Relaxed structures: Cu8In3Sn

One point defect at a time was put into Cu8In3Sn: Cu vacancy (site 3 of 4); In vacancy (next to 12 Cu, 1 In and 3 Sn). The perfect cell has 36 atoms. Its lattice was held, and the atoms relaxed.

Cu8In3Sn (P3m1), relaxed in r2SCAN:
{"group": "P3m1", "cell": {"a": 5.033, "c": 8.117}, "sites": [["Cu", "1a", 0, 0, 0.0008], ["Cu", "1a", 0, 0, 0.4998], ["Cu", "3d", 0.1675, 0.3349, 0.75], ["Cu", "3d", 0.3362, 0.1681, 0.2495], ["In", "1b", "1/3", "2/3", 0.0532], ["In", "1c", "2/3", "1/3", 0.5635], ["In", "1c", "2/3", "1/3", 0.943], ["Sn", "1b", "1/3", "2/3", 0.4415]]}

Cu8In3Sn (P3m1), relaxed in PBEsol:
{"group": "P3m1", "cell": {"a": 5.013, "c": 8.08}, "sites": [["Cu", "1a", 0, 0, 0.5001], ["Cu", "1a", 0, 0, 0.9993], ["Cu", "3d", 0.1676, 0.3352, 0.2498], ["Cu", "3d", 0.3363, 0.1682, 0.7505], ["In", "1b", "1/3", "2/3", 0.9465], ["In", "1c", "2/3", "1/3", 0.0572], ["In", "1c", "2/3", "1/3", 0.4361], ["Sn", "1b", "1/3", "2/3", 0.5595]]}

Cu8In3Sn (P3m1), relaxed in r2SCAN+D3(BJ)-ATM:
{"group": "P3m1", "cell": {"a": 5.01, "c": 8.084}, "sites": [["Cu", "1a", 0, 0, 0.5002], ["Cu", "1a", 0, 0, 0.9992], ["Cu", "3d", 0.1682, 0.3365, 0.7504], ["Cu", "3d", 0.3352, 0.1676, 0.25], ["In", "1b", "1/3", "2/3", 0.0571], ["In", "1b", "1/3", "2/3", 0.4364], ["In", "1c", "2/3", "1/3", 0.9467], ["Sn", "1c", "2/3", "1/3", 0.5587]]}

A neutral Cu vacancy (site 3 of 4) in Cu8In3Sn (P3m1), 36-atom cell, relaxed in r2SCAN:
35
Lattice="0 0 8.1174 0 8.7171 0 -7.5493 -4.3586 0" pbc="T T T"
Cu -7.545 -4.356 0.012
Cu -5.033 -0.005 0.012
Cu -2.48 4.338 0.045
In -2.513 1.48 0.445
In -5.019 5.804 0.43
In -0.022 5.795 0.445
Cu -7.548 -2.887 2.031
Cu -6.306 -0.737 2.031
Cu -3.749 -0.706 2.031
Cu -1.27 -0.732 2.023
Cu -5.034 1.466 2.023
Cu -6.296 3.6 2.031
Cu -3.787 3.636 2.029
Cu -2.526 5.82 2.029
Sn -2.502 1.515 3.557
Sn -5.018 5.803 3.567
Sn -0.047 5.768 3.557
Cu -2.455 4.323 4.018
Cu -5.039 0.001 4.051
Cu -0.004 0.005 4.051
In -7.534 -1.462 4.591
In -2.521 -1.417 4.563
In -5.066 2.891 4.563
Cu -5.029 -1.463 6.089
Cu -6.296 0.734 6.093
Cu -3.771 0.738 6.077
Cu -1.267 0.727 6.093
Cu -2.521 2.904 6.095
Cu -6.28 5.087 6.089
Cu -3.77 5.082 6.074
Cu -1.259 5.089 6.095
Cu -0.008 7.256 6.077
In -2.52 -1.438 7.651
In -5.047 2.902 7.651
In -0.008 2.91 7.698

A neutral Cu vacancy (site 3 of 4) in Cu8In3Sn (P3m1), 36-atom cell, relaxed in PBEsol:
35
Lattice="0 0 8.0805 0 8.6833 0 -7.5199 -4.3416 0" pbc="T T T"
Cu -7.515 -4.335 0.012
Cu -5.017 -0.008 0.012
Cu -2.46 4.315 0.046
In -2.504 1.474 0.443
In -4.999 5.781 0.432
In -0.022 5.773 0.443
Cu -6.292 -0.729 2.025
Cu -3.737 -0.706 2.022
Cu -1.267 -0.729 2.014
Cu -5.016 1.461 2.014
Cu -0.008 1.471 2.025
Cu -6.27 3.59 2.022
Cu -3.771 3.62 2.018
Cu -2.514 5.797 2.018
Sn -2.491 1.514 3.53
Sn -0.05 5.742 3.53
Sn -4.996 5.779 3.546
Cu -5.018 0.002 4.034
Cu -0.003 0.003 4.034
Cu -2.444 4.306 3.999
In -2.51 -1.409 4.546
In -5.048 2.878 4.546
In -7.502 -1.458 4.57
Cu -3.754 5.062 6.05
Cu -5.009 -1.459 6.062
Cu -6.274 0.729 6.065
Cu -3.756 0.736 6.053
Cu -1.262 0.727 6.065
Cu -2.51 2.892 6.066
Cu -6.254 5.067 6.062
Cu -1.252 5.069 6.066
Cu -0.008 7.226 6.053
In -2.511 -1.434 7.615
In -5.027 2.891 7.615
In -0.007 2.899 7.667

A neutral Cu vacancy (site 3 of 4) in Cu8In3Sn (P3m1), 36-atom cell, relaxed in r2SCAN+D3(BJ)-ATM:
35
Lattice="0 0 8.084 0 8.6776 0 -7.515 -4.3388 0" pbc="T T T"
Cu -7.511 -4.334 0.013
Cu -5.012 -0.006 0.013
Cu -2.463 4.315 0.047
In -2.502 1.472 0.445
In -4.998 5.778 0.432
In -0.021 5.77 0.445
Cu -6.294 -0.725 2.023
Cu -3.737 -0.711 2.023
Cu -1.266 -0.729 2.016
Cu -5.011 1.461 2.016
Cu -0.014 1.474 2.023
Cu -6.263 3.592 2.023
Cu -3.764 3.615 2.021
Cu -2.507 5.791 2.021
Sn -2.492 1.502 3.542
Sn -0.042 5.746 3.542
Sn -4.997 5.777 3.551
Cu -5.017 -0.001 4.034
Cu -0.003 0.006 4.034
Cu -2.438 4.3 3.999
In -2.509 -1.416 4.547
In -5.038 2.881 4.547
In -7.502 -1.454 4.568
Cu -3.752 5.059 6.048
Cu -5.007 -1.458 6.064
Cu -6.268 0.731 6.068
Cu -3.753 0.733 6.053
Cu -1.262 0.723 6.068
Cu -2.509 2.889 6.069
Cu -6.251 5.065 6.064
Cu -1.251 5.067 6.069
Cu -0.006 7.222 6.053
In -2.509 -1.434 7.619
In -5.022 2.89 7.619
In -0.009 2.898 7.663

A neutral In vacancy (next to 12 Cu, 1 In and 3 Sn) in Cu8In3Sn (P3m1), 36-atom cell, relaxed in r2SCAN:
{"group": "P31m", "cell": {"a": 8.717, "c": 8.117}, "sites": [["Cu", "3c", 0, 0.4971, 0.7506], ["Cu", "3c", 0, 0.6561, 0.4992], ["Cu", "3c", 0, 0.6631, 0.0016], ["Cu", "3c", 0, 0.834, 0.2462], ["Cu", "6d", 0.1645, 0.6569, 0.2488], ["Cu", "6d", 0.168, 0.83, 0.7529], ["In", "1a", 0, 0, 0.8914], ["In", "2b", "1/3", "2/3", 0.5503], ["In", "2b", "1/3", "2/3", 0.9393], ["In", "3c", 0, 0.3258, 0.0616], ["Sn", "3c", 0, 0.286, 0.4597]]}

A neutral In vacancy (next to 12 Cu, 1 In and 3 Sn) in Cu8In3Sn (P3m1), 36-atom cell, relaxed in PBEsol:
{"group": "P31m", "cell": {"a": 8.683, "c": 8.08}, "sites": [["Cu", "3c", 0, 0.1662, 0.7536], ["Cu", "3c", 0, 0.3366, 0.9982], ["Cu", "3c", 0, 0.3451, 0.5005], ["Cu", "3c", 0, 0.5032, 0.2482], ["Cu", "6d", 0.1642, 0.5083, 0.7513], ["Cu", "6d", 0.1684, 0.339, 0.2471], ["In", "1a", 0, 0, 0.1169], ["In", "2b", "1/3", "2/3", 0.0604], ["In", "2b", "1/3", "2/3", 0.4498], ["In", "3c", 0, 0.6756, 0.9377], ["Sn", "3c", 0, 0.7157, 0.5402]]}

A neutral In vacancy (next to 12 Cu, 1 In and 3 Sn) in Cu8In3Sn (P3m1), 36-atom cell, relaxed in r2SCAN+D3(BJ)-ATM:
{"group": "P31m", "cell": {"a": 8.678, "c": 8.084}, "sites": [["Cu", "3c", 0, 0.4971, 0.7504], ["Cu", "3c", 0, 0.6565, 0.4993], ["Cu", "3c", 0, 0.6632, 0.0014], ["Cu", "3c", 0, 0.8341, 0.2461], ["Cu", "6d", 0.1647, 0.6571, 0.249], ["Cu", "6d", 0.168, 0.8305, 0.7527], ["In", "1a", 0, 0, 0.8938], ["In", "2b", "1/3", "2/3", 0.551], ["In", "2b", "1/3", "2/3", 0.9392], ["In", "3c", 0, 0.3263, 0.0615], ["Sn", "3c", 0, 0.287, 0.4589]]}
